Relaxed structures: TiTaCr4

In TiTaCr4, one Ti atom in 4 was replaced by Zr or Nb. All runs used one cell of 24 atoms, in which the atoms and the lattice relaxed.

TiTaCr4 (F-43m), relaxed in BEEF-vdW (VASP):
{"group": "F-43m", "cell": {"a": 6.894}, "sites": [["Cr", "16e", 0.1251, 0.1251, 0.6251], ["Ta", "4c", 0.25, 0.25, 0.25], ["Ti", "4a", 0, 0, 0]]}

TiTaCr4 (F-43m), relaxed in LDA (VASP):
{"group": "F-43m", "cell": {"a": 6.752}, "sites": [["Cr", "16e", 0.1251, 0.1251, 0.6251], ["Ta", "4c", 0.25, 0.25, 0.25], ["Ti", "4a", 0, 0, 0]]}

TiTaCr4 (F-43m), relaxed in HSEsol (our DFT code):
{"group": "F-43m", "cell": {"a": 6.769}, "sites": [["Cr", "16e", 0.1251, 0.1251, 0.6251], ["Ta", "4c", 0.25, 0.25, 0.25], ["Ti", "4a", 0, 0, 0]]}

Zr substituting for Ti in TiTaCr4 (F-43m), 1 in 4, relaxed in r2SCAN (our DFT code):
{"group": "P-43m", "cell": {"a": 6.893}, "sites": [["Cr", "4e", 0.3756, 0.3756, 0.6244], ["Cr", "12i", 0.1267, 0.1267, 0.6221], ["Ta", "4e", 0.2524, 0.2524, 0.2524], ["Ti", "3c", 0, 0.5, 0.5], ["Zr", "1a", 0, 0, 0]]}

Zr substituting for Ti in TiTaCr4 (F-43m), 1 in 4, relaxed in PBEsol (our DFT code):
{"group": "P-43m", "cell": {"a": 6.851}, "sites": [["Cr", "4e", 0.3756, 0.3756, 0.6244], ["Cr", "12i", 0.1267, 0.1267, 0.6221], ["Ta", "4e", 0.2524, 0.2524, 0.2524], ["Ti", "3c", 0, 0.5, 0.5], ["Zr", "1a", 0, 0, 0]]}

Zr substituting for Ti in TiTaCr4 (F-43m), 1 in 4, relaxed in BEEF-vdW (VASP):
{"group": "P-43m", "cell": {"a": 6.93}, "sites": [["Cr", "4e", 0.3756, 0.3756, 0.6244], ["Cr", "12i", 0.1267, 0.1267, 0.622], ["Ta", "4e", 0.2524, 0.2524, 0.2524], ["Ti", "3c", 0, 0.5, 0.5], ["Zr", "1a", 0, 0, 0]]}

Zr substituting for Ti in TiTaCr4 (F-43m), 1 in 4, relaxed in LDA (VASP):
{"group": "P-43m", "cell": {"a": 6.787}, "sites": [["Cr", "4e", 0.3757, 0.3757, 0.6243], ["Cr", "12i", 0.1269, 0.1269, 0.6218], ["Ta", "4e", 0.2524, 0.2524, 0.2524], ["Ti", "3c", 0, 0.5, 0.5], ["Zr", "1a", 0, 0, 0]]}

Zr substituting for Ti in TiTaCr4 (F-43m), 1 in 4, relaxed in r2SCAN+rVV10 (VASP):
{"group": "P-43m", "cell": {"a": 6.867}, "sites": [["Cr", "4e", 0.3756, 0.3756, 0.6244], ["Cr", "12i", 0.1268, 0.1268, 0.622], ["Ta", "4e", 0.2524, 0.2524, 0.2524], ["Ti", "3c", 0, 0.5, 0.5], ["Zr", "1a", 0, 0, 0]]}

Zr substituting for Ti in TiTaCr4 (F-43m), 1 in 4, relaxed in HSE06 (our DFT code):
{"group": "P-43m", "cell": {"a": 6.855}, "sites": [["Cr", "4e", 0.3758, 0.3758, 0.6242], ["Cr", "12i", 0.1268, 0.1268, 0.6222], ["Ta", "4e", 0.2525, 0.2525, 0.2525], ["Ti", "3c", 0, 0.5, 0.5], ["Zr", "1a", 0, 0, 0]]}

Zr substituting for Ti in TiTaCr4 (F-43m), 1 in 4, relaxed in HSEsol (our DFT code):
{"group": "P-43m", "cell": {"a": 6.805}, "sites": [["Cr", "4e", 0.3758, 0.3758, 0.6242], ["Cr", "12i", 0.1269, 0.1269, 0.6221], ["Ta", "4e", 0.2524, 0.2524, 0.2524], ["Ti", "3c", 0, 0.5, 0.5], ["Zr", "1a", 0, 0, 0]]}

Nb substituting for Ti in TiTaCr4 (F-43m), 1 in 4, relaxed in r2SCAN (our DFT code):
{"group": "P-43m", "cell": {"a": 6.869}, "sites": [["Cr", "4e", 0.3749, 0.3749, 0.6251], ["Cr", "12i", 0.1256, 0.1256, 0.6237], ["Nb", "1a", 0, 0, 0], ["Ta", "4e", 0.2516, 0.2516, 0.2516], ["Ti", "3c", 0, 0.5, 0.5]]}

Nb substituting for Ti in TiTaCr4 (F-43m), 1 in 4, relaxed in PBEsol (our DFT code):
{"group": "P-43m", "cell": {"a": 6.829}, "sites": [["Cr", "4e", 0.3749, 0.3749, 0.6251], ["Cr", "12i", 0.1257, 0.1257, 0.6236], ["Nb", "1a", 0, 0, 0], ["Ta", "4e", 0.2514, 0.2514, 0.2514], ["Ti", "3c", 0, 0.5, 0.5]]}

Nb substituting for Ti in TiTaCr4 (F-43m), 1 in 4, relaxed in BEEF-vdW (VASP):
{"group": "P-43m", "cell": {"a": 6.906}, "sites": [["Cr", "4e", 0.3749, 0.3749, 0.6251], ["Cr", "12i", 0.1257, 0.1257, 0.6236], ["Nb", "1a", 0, 0, 0], ["Ta", "4e", 0.2514, 0.2514, 0.2514], ["Ti", "3c", 0, 0.5, 0.5]]}

Nb substituting for Ti in TiTaCr4 (F-43m), 1 in 4, relaxed in LDA (VASP):
{"group": "P-43m", "cell": {"a": 6.767}, "sites": [["Cr", "4e", 0.375, 0.375, 0.625], ["Cr", "12i", 0.1259, 0.1259, 0.6232], ["Nb", "1a", 0, 0, 0], ["Ta", "4e", 0.2516, 0.2516, 0.2516], ["Ti", "3c", 0, 0.5, 0.5]]}

Nb substituting for Ti in TiTaCr4 (F-43m), 1 in 4, relaxed in r2SCAN+rVV10 (VASP):
{"group": "P-43m", "cell": {"a": 6.845}, "sites": [["Cr", "4e", 0.3749, 0.3749, 0.6251], ["Cr", "12i", 0.1257, 0.1257, 0.6234], ["Nb", "1a", 0, 0, 0], ["Ta", "4e", 0.2517, 0.2517, 0.2517], ["Ti", "3c", 0, 0.5, 0.5]]}

Nb substituting for Ti in TiTaCr4 (F-43m), 1 in 4, relaxed in HSE06 (our DFT code):
{"group": "P-43m", "cell": {"a": 6.83}, "sites": [["Cr", "4e", 0.375, 0.375, 0.625], ["Cr", "12i", 0.1256, 0.1256, 0.6237], ["Nb", "1a", 0, 0, 0], ["Ta", "4e", 0.252, 0.252, 0.252], ["Ti", "3c", 0, 0.5, 0.5]]}

Nb substituting for Ti in TiTaCr4 (F-43m), 1 in 4, relaxed in HSEsol (our DFT code):
{"group": "P-43m", "cell": {"a": 6.781}, "sites": [["Cr", "4e", 0.375, 0.375, 0.625], ["Cr", "12i", 0.1257, 0.1257, 0.6236], ["Nb", "1a", 0, 0, 0], ["Ta", "4e", 0.252, 0.252, 0.252], ["Ti", "3c", 0, 0.5, 0.5]]}
